Crystal record: PdAg2Te (Cmcm)

PdAg2Te was built from PdAg2S (Cmcm) by replacing S by Te.

Method
The geometry is from r2SCAN (VASP, 520 eV cutoff) under symmetry constraints. Values from PBEsol (VASP) and the machine-learned potential MACE-MPA-0 follow a separate relaxation.

Computing times, on virtual CPUs of a shared Intel Xeon server
Method | k-points | One run
r2SCAN (VASP) | 8×8×7 | not given
r2SCAN (GPAW) | 8×8×7 | 5 min on 8 CPUs
PBEsol (VASP) | 8×8×7 | not given
HSE06 (VASP) | 6×6×6 | not given
MACE-MPA-0 | n/a | under 1 s on 1 CPU
One run is the wall time to compute the 8-atom cell from scratch, at fixed geometry with those k-points, plus any analysis of its bands, orbitals and charges, which differs between methods. HSE06 (VASP) takes its exact exchange from every second k-point along each axis.

A machine-learned potential finds that this structure, once disturbed, distorts and gains at least 28 meV per atom. The density of states is a broadened average over interpolated bands, and can be 20% or more from the value at the Fermi level itself.

Properties
Formation energy (eV/atom): r2SCAN gives −0.103, PBEsol gives −0.058, MACE-MPA-0 gives −0.105
Volume per atom (Å³): r2SCAN gives 20.69, PBEsol gives 19.48, MACE-MPA-0 gives 20.95
Density of states at E_F (states/eV per atom): r2SCAN gives 0.11, PBEsol gives 0.13
Highest phonon at Γ (cm⁻¹): PBEsol gives 223, MACE-MPA-0 gives 206

It has no band gap in r2SCAN. It has none in HSE06 either.

Stability
At 0 K, PBEsol finds it unstable, with imaginary vibration at the zone centre (down to 45i cm⁻¹).

Structure
The crystal is orthorhombic (Cmcm). Its primitive cell in extended XYZ format, in Å:
8
Lattice="4.1507 -3.448 0 4.1507 3.448 0 0 0 5.783" pbc="T T T"
Te 4.151 1.291 1.446
Te 4.151 -1.291 4.337
Pd 0 0 0
Pd 0 0 2.892
Ag 5.606 -1.446 1.446
Ag 2.696 1.446 4.337
Ag 5.606 1.446 4.337
Ag 2.696 -1.446 1.446